Relaxed structures: Ti6CoSe2

In Ti6CoSe2, every Ti atom was replaced by V or Zr. Each began in the structure of Ti6CoSe2, and the atoms and the lattice relaxed within its symmetry.

Ti6CoSe2 (P-62m), relaxed in AM05 (VASP):
{"group": "P-62m", "cell": {"a": 6.869, "c": 3.301}, "sites": [["Co", "1a", 0, 0, 0], ["Se", "2d", "1/3", "2/3", 0.5], ["Ti", "3f", 0, 0.4114, 0], ["Ti", "3g", 0, 0.7526, 0.5]]}

Ti6CoSe2 (P-62m), relaxed in mBEEF (VASP):
{"group": "P-62m", "cell": {"a": 6.893, "c": 3.333}, "sites": [["Co", "1a", 0, 0, 0], ["Se", "2d", "1/3", "2/3", 0.5], ["Ti", "3f", 0, 0.4122, 0], ["Ti", "3g", 0, 0.753, 0.5]]}

V6CoSe2 (P-62m), relaxed in PBEsol (our DFT code):
{"group": "P-62m", "cell": {"a": 6.448, "c": 3.294}, "sites": [["Co", "1a", 0, 0, 0], ["Se", "2d", "1/3", "2/3", 0.5], ["V", "3f", 0, 0.3978, 0], ["V", "3g", 0, 0.7532, 0.5]]}

V6CoSe2 (P-62m), relaxed in AM05 (VASP):
{"group": "P-62m", "cell": {"a": 6.447, "c": 3.288}, "sites": [["Co", "1a", 0, 0, 0], ["Se", "2d", "1/3", "2/3", 0.5], ["V", "3f", 0, 0.3982, 0], ["V", "3g", 0, 0.7533, 0.5]]}

Zr6CoSe2 (P-62m), relaxed in AM05 (VASP):
{"group": "P-62m", "cell": {"a": 7.422, "c": 3.527}, "sites": [["Co", "1a", 0, 0, 0], ["Se", "2d", "1/3", "2/3", 0.5], ["Zr", "3f", 0, 0.4149, 0], ["Zr", "3g", 0, 0.7541, 0.5]]}

Zr6CoSe2 (P-62m), relaxed in mBEEF (VASP):
{"group": "P-62m", "cell": {"a": 7.463, "c": 3.556}, "sites": [["Co", "1a", 0, 0, 0], ["Se", "2d", "1/3", "2/3", 0.5], ["Zr", "3f", 0, 0.4165, 0], ["Zr", "3g", 0, 0.7554, 0.5]]}

V6CoSe2 (P-62m), held on the lattice of Ti6CoSe2, spin-polarized, relaxed in r2SCAN (our DFT code) (doubtful):
{"group": "P-62m", "cell": {"a": 6.914, "c": 3.35}, "sites": [["Co", "1a", 0, 0, 0], ["Se", "2d", "1/3", "2/3", 0.5], ["V", "3f", 0, 0.3949, 0], ["V", "3g", 0, 0.7533, 0.5]]}

V6CoSe2 (P-62m), held on the lattice of Ti6CoSe2, spin-polarized, relaxed in PBEsol (our DFT code):
{"group": "P-62m", "cell": {"a": 6.868, "c": 3.308}, "sites": [["Co", "1a", 0, 0, 0], ["Se", "2d", "1/3", "2/3", 0.5], ["V", "3f", 0, 0.3854, 0], ["V", "3g", 0, 0.7548, 0.5]]}

V6CoSe2 (P-62m), held on the lattice of Ti6CoSe2, spin-polarized, relaxed in AM05 (VASP):
{"group": "P-62m", "cell": {"a": 6.869, "c": 3.301}, "sites": [["Co", "1a", 0, 0, 0], ["Se", "2d", "1/3", "2/3", 0.5], ["V", "3f", 0, 0.3864, 0], ["V", "3g", 0, 0.7548, 0.5]]}
